Relaxed structures: KZnP

In KZnP, every K atom was replaced by Li or Rb. Each began in the structure of KZnP, and the atoms and the lattice relaxed within its symmetry.

KZnP (P4/nmm), relaxed in r2SCAN (VASP):
{"group": "P4/nmm", "origin": 2, "cell": {"a": 4.185, "c": 7.673}, "sites": [["K", "2c", 0.25, 0.25, 0.6528], ["P", "2c", 0.25, 0.25, 0.1808], ["Zn", "2a", 0.25, 0.75, 0]]}

KZnP (P4/nmm), relaxed in PBEsol (VASP):
{"group": "P4/nmm", "origin": 2, "cell": {"a": 4.145, "c": 7.643}, "sites": [["K", "2c", 0.25, 0.25, 0.6543], ["P", "2c", 0.25, 0.25, 0.1822], ["Zn", "2a", 0.25, 0.75, 0]]}

LiZnP (P4/nmm), relaxed in PBEsol (VASP):
{"group": "P4/nmm", "origin": 2, "cell": {"a": 3.871, "c": 6.252}, "sites": [["Li", "2c", 0.25, 0.25, 0.6447], ["P", "2c", 0.25, 0.25, 0.2411], ["Zn", "2a", 0.25, 0.75, 0]]}

RbZnP (P4/nmm), relaxed in r2SCAN (VASP):
{"group": "P4/nmm", "origin": 2, "cell": {"a": 4.233, "c": 8.148}, "sites": [["P", "2c", 0.25, 0.25, 0.1673], ["Rb", "2c", 0.25, 0.25, 0.6544], ["Zn", "2a", 0.25, 0.75, 0]]}

RbZnP (P4/nmm), relaxed in PBEsol (VASP):
{"group": "P4/nmm", "origin": 2, "cell": {"a": 4.186, "c": 8.131}, "sites": [["P", "2c", 0.25, 0.25, 0.1686], ["Rb", "2c", 0.25, 0.25, 0.6576], ["Zn", "2a", 0.25, 0.75, 0]]}

RbZnP (P4/nmm), held on the lattice of KZnP, relaxed in r2SCAN (VASP):
{"group": "P4/nmm", "origin": 2, "cell": {"a": 4.185, "c": 7.672}, "sites": [["P", "2c", 0.25, 0.25, 0.1761], ["Rb", "2c", 0.25, 0.25, 0.6414], ["Zn", "2a", 0.25, 0.75, 0]]}

RbZnP (P4/nmm), held on the lattice of KZnP, relaxed in PBEsol (VASP):
{"group": "P4/nmm", "origin": 2, "cell": {"a": 4.144, "c": 7.645}, "sites": [["P", "2c", 0.25, 0.25, 0.1781], ["Rb", "2c", 0.25, 0.25, 0.6438], ["Zn", "2a", 0.25, 0.75, 0]]}
